Triclinic AlGa3Sn4O14 from first principles

This crystal was modelled from Al2Ge2O7 (C2/c) by replacing 75% of the Al by Ga in an ordered pattern, then replacing Ge by Sn.

VASP relaxed the cell in PBEsol, with PBE PAW potentials (O, Al, Ga_d, Sn_d), a 520 eV cutoff, Gaussian smearing of 0.02 eV. That geometry also served for the hybrid HSE06 (VASP).

Computing times, on virtual CPUs of a shared Intel Xeon server
Method | k-points | One run
PBEsol (VASP) | 4×4×3 | 4 min on 4 CPUs
r2SCAN (VASP) | 4×4×3 | 4.2 min on 6 CPUs
TASK (VASP) | 4×4×3 | 18 min on 6 CPUs
HSE12s (VASP) | 3×3×1 | 6.5 min on 16 CPUs
HSE06 (VASP) | 3×3×1 | 5.4 min on 16 CPUs
One run is the wall time to compute the 22-atom cell from scratch, at fixed geometry with those k-points, plus any analysis of its bands, orbitals and charges, which differs between methods.

An atom moved by 1.1 Å as the cell relaxed, so its bonds may not be those that it was built with. The cell's proportions changed by 25% as it relaxed.

Property | Method and value
Band gap (eV) | PBEsol gives 1.64, HSE06 gives 3.35
Formation energy (eV/atom) | PBEsol gives −1.849
Volume per atom (Å³) | PBEsol gives 13.46

In PBEsol the gap is direct; the valence edge is mainly O p; the conduction edge is mainly Sn s and O s.

At 0 K, the machine-learned potential SevenNet-0 finds no imaginary vibration in a supercell of 44 atoms.

The crystal is triclinic (P1). Its primitive cell in POSCAR format:
AlGa3Sn4O14
1.0
3.9725 -3.6528 0.1448
4.0119 3.6851 0.1458
-3.4552 -0.0142 9.9831
O Ga Al Sn
14 3 1 4
Direct
0.3731 0.6276 0.7497
0.6308 0.3724 0.2554
0.9748 0.2247 0.5554
0.0412 0.7825 0.4396
0.7688 0.0354 0.942
0.227 0.9656 0.0587
0.8807 0.5066 0.8818
0.1194 0.4923 0.1177
0.4854 0.1134 0.6136
0.4981 0.8862 0.3842
0.8127 0.7669 0.6708
0.1891 0.2332 0.3338
0.2312 0.1874 0.826
0.765 0.8091 0.1735
0.0604 0.2297 0.9663
0.9359 0.7694 0.0334
0.7712 0.9399 0.5317
0.2321 0.0604 0.4664
0.9546 0.5184 0.2742
0.0501 0.4784 0.7263
0.4797 0.0512 0.2294
0.5186 0.9493 0.77